Relaxed structures: MoSi2

Biaxial strain was applied to MoSi2 in the (110) plane. Positive strain is tensile. The atoms and the rest of the lattice relaxed, so that the only stress is the imposed one.

MoSi2 (I4/mmm), -2% biaxial strain in the (110) plane, relaxed in PBE (Quantum ESPRESSO):
{"group": "Fmmm", "cell": {"a": 4.456, "b": 4.579, "c": 7.713}, "sites": [["Mo", "4a", 0, 0, 0], ["Si", "8i", 0, 0, 0.3345]]}

MoSi2 (I4/mmm), -1% biaxial strain in the (110) plane, relaxed in PBE (Quantum ESPRESSO):
{"group": "Fmmm", "cell": {"a": 4.502, "b": 4.563, "c": 7.792}, "sites": [["Mo", "4a", 0, 0, 0], ["Si", "8i", 0, 0, 0.3348]]}

MoSi2 (I4/mmm), +1% biaxial strain in the (110) plane, relaxed in PBE (Quantum ESPRESSO):
{"group": "Fmmm", "cell": {"a": 4.532, "b": 4.593, "c": 7.949}, "sites": [["Mo", "4a", 0, 0, 0], ["Si", "8i", 0, 0, 0.3354]]}

MoSi2 (I4/mmm), +2% biaxial strain in the (110) plane, relaxed in PBE (Quantum ESPRESSO):
{"group": "Fmmm", "cell": {"a": 4.517, "b": 4.638, "c": 8.028}, "sites": [["Mo", "4a", 0, 0, 0], ["Si", "8i", 0, 0, 0.3358]]}

MoSi2 (I4/mmm), +2% biaxial strain in the (110) plane, other dimensions held, relaxed in PBE (Quantum ESPRESSO):
{"group": "Fmmm", "cell": {"a": 4.547, "b": 4.638, "c": 8.028}, "sites": [["Mo", "4a", 0, 0, 0], ["Si", "8i", 0, 0, 0.3359]]}
